Relaxed structures: Ba2IrGaN

In Ba2IrGaN, one Ir atom in 6 was replaced by Ru or Bi. All runs used one cell of 30 atoms, in which the atoms and the lattice relaxed.

Ba2IrGaN (P4/mmm), relaxed in PBEsol:
{"group": "P4/mmm", "cell": {"a": 5.746, "c": 3.739}, "sites": [["Ba", "2e", 0, 0.5, 0.5], ["Ga", "1c", 0.5, 0.5, 0], ["Ir", "1a", 0, 0, 0], ["N", "1b", 0, 0, 0.5]]}

Ba2IrGaN (P4/mmm), relaxed in r2SCAN+D3(BJ):
{"group": "P4/mmm", "cell": {"a": 5.826, "c": 3.743}, "sites": [["Ba", "2e", 0, 0.5, 0.5], ["Ga", "1c", 0.5, 0.5, 0], ["Ir", "1a", 0, 0, 0], ["N", "1b", 0, 0, 0.5]]}

Ba2IrGaN (P4/mmm), relaxed in HSE06:
{"group": "P4/mmm", "cell": {"a": 5.869, "c": 3.729}, "sites": [["Ba", "2e", 0, 0.5, 0.5], ["Ga", "1c", 0.5, 0.5, 0], ["Ir", "1a", 0, 0, 0], ["N", "1b", 0, 0, 0.5]]}

Ru substituting for Ir in Ba2IrGaN (P4/mmm), 1 in 6, relaxed in r2SCAN:
{"group": "I4/mmm", "cell": {"a": 8.285, "c": 22.525}, "sites": [["Ba", "8f", 0.25, 0.25, 0.25], ["Ba", "16m", 0.2495, 0.2495, 0.0838], ["Ga", "4c", 0, 0.5, 0], ["Ga", "8g", 0, 0.5, 0.1679], ["Ir", "2b", 0, 0, 0.5], ["Ir", "4e", 0, 0, 0.1671], ["Ir", "4e", 0, 0, 0.3335], ["N", "4e", 0, 0, 0.0833], ["N", "4e", 0, 0, 0.2506], ["N", "4e", 0, 0, 0.4167], ["Ru", "2a", 0, 0, 0]]}

Ru substituting for Ir in Ba2IrGaN (P4/mmm), 1 in 6, relaxed in PBEsol:
{"group": "I4/mmm", "cell": {"a": 8.115, "c": 22.458}, "sites": [["Ba", "8f", 0.25, 0.25, 0.25], ["Ba", "16m", 0.2494, 0.2494, 0.0837], ["Ga", "4c", 0, 0.5, 0], ["Ga", "8g", 0, 0.5, 0.1675], ["Ir", "2b", 0, 0, 0.5], ["Ir", "4e", 0, 0, 0.167], ["Ir", "4e", 0, 0, 0.3335], ["N", "4e", 0, 0, 0.0832], ["N", "4e", 0, 0, 0.2505], ["N", "4e", 0, 0, 0.4167], ["Ru", "2a", 0, 0, 0]]}

Ru substituting for Ir in Ba2IrGaN (P4/mmm), 1 in 6, relaxed in r2SCAN+D3(BJ):
{"group": "I4/mmm", "cell": {"a": 8.224, "c": 22.492}, "sites": [["Ba", "8f", 0.25, 0.25, 0.25], ["Ba", "16m", 0.2495, 0.2495, 0.0838], ["Ga", "4c", 0, 0.5, 0], ["Ga", "8g", 0, 0.5, 0.168], ["Ir", "2b", 0, 0, 0.5], ["Ir", "4e", 0, 0, 0.1671], ["Ir", "4e", 0, 0, 0.3335], ["N", "4e", 0, 0, 0.0832], ["N", "4e", 0, 0, 0.2506], ["N", "4e", 0, 0, 0.4167], ["Ru", "2a", 0, 0, 0]]}

Ru substituting for Ir in Ba2IrGaN (P4/mmm), 1 in 6, relaxed in HSE06:
{"group": "I4/mmm", "cell": {"a": 8.282, "c": 22.409}, "sites": [["Ba", "8f", 0.25, 0.25, 0.25], ["Ba", "16m", 0.2494, 0.2494, 0.0838], ["Ga", "4c", 0, 0.5, 0], ["Ga", "8g", 0, 0.5, 0.1679], ["Ir", "2b", 0, 0, 0.5], ["Ir", "4e", 0, 0, 0.1672], ["Ir", "4e", 0, 0, 0.3335], ["N", "4e", 0, 0, 0.0828], ["N", "4e", 0, 0, 0.2508], ["N", "4e", 0, 0, 0.4165], ["Ru", "2a", 0, 0, 0]]}

Bi substituting for Ir in Ba2IrGaN (P4/mmm), 1 in 6, relaxed in r2SCAN:
{"group": "I4/mmm", "cell": {"a": 8.276, "c": 23.483}, "sites": [["Ba", "8f", 0.25, 0.25, 0.25], ["Ba", "16m", 0.2475, 0.2475, 0.4131], ["Bi", "2a", 0, 0, 0], ["Ga", "4c", 0, 0.5, 0], ["Ga", "8g", 0, 0.5, 0.1726], ["Ir", "2b", 0, 0, 0.5], ["Ir", "4e", 0, 0, 0.18], ["Ir", "4e", 0, 0, 0.3387], ["N", "4e", 0, 0, 0.1023], ["N", "4e", 0, 0, 0.259], ["N", "4e", 0, 0, 0.4202]]}

Bi substituting for Ir in Ba2IrGaN (P4/mmm), 1 in 6, relaxed in PBEsol:
{"group": "I4/mmm", "cell": {"a": 8.093, "c": 23.404}, "sites": [["Ba", "8f", 0.25, 0.25, 0.25], ["Ba", "16m", 0.248, 0.248, 0.4131], ["Bi", "2a", 0, 0, 0], ["Ga", "4c", 0, 0.5, 0], ["Ga", "8g", 0, 0.5, 0.172], ["Ir", "2b", 0, 0, 0.5], ["Ir", "4e", 0, 0, 0.1795], ["Ir", "4e", 0, 0, 0.3384], ["N", "4e", 0, 0, 0.1013], ["N", "4e", 0, 0, 0.259], ["N", "4e", 0, 0, 0.4198]]}

Bi substituting for Ir in Ba2IrGaN (P4/mmm), 1 in 6, relaxed in r2SCAN+D3(BJ):
{"group": "I4/mmm", "cell": {"a": 8.211, "c": 23.442}, "sites": [["Ba", "8f", 0.25, 0.25, 0.25], ["Ba", "16m", 0.2479, 0.2479, 0.413], ["Bi", "2a", 0, 0, 0], ["Ga", "4c", 0, 0.5, 0], ["Ga", "8g", 0, 0.5, 0.1728], ["Ir", "2b", 0, 0, 0.5], ["Ir", "4e", 0, 0, 0.1798], ["Ir", "4e", 0, 0, 0.3385], ["N", "4e", 0, 0, 0.1019], ["N", "4e", 0, 0, 0.2589], ["N", "4e", 0, 0, 0.4201]]}

Bi substituting for Ir in Ba2IrGaN (P4/mmm), 1 in 6, relaxed in HSE06:
{"group": "I4/mmm", "cell": {"a": 8.287, "c": 23.373}, "sites": [["Ba", "8f", 0.25, 0.25, 0.25], ["Ba", "16m", 0.2468, 0.2468, 0.4132], ["Bi", "2a", 0, 0, 0], ["Ga", "4c", 0, 0.5, 0], ["Ga", "8g", 0, 0.5, 0.1726], ["Ir", "2b", 0, 0, 0.5], ["Ir", "4e", 0, 0, 0.1802], ["Ir", "4e", 0, 0, 0.3387], ["N", "4e", 0, 0, 0.1029], ["N", "4e", 0, 0, 0.2588], ["N", "4e", 0, 0, 0.4206]]}
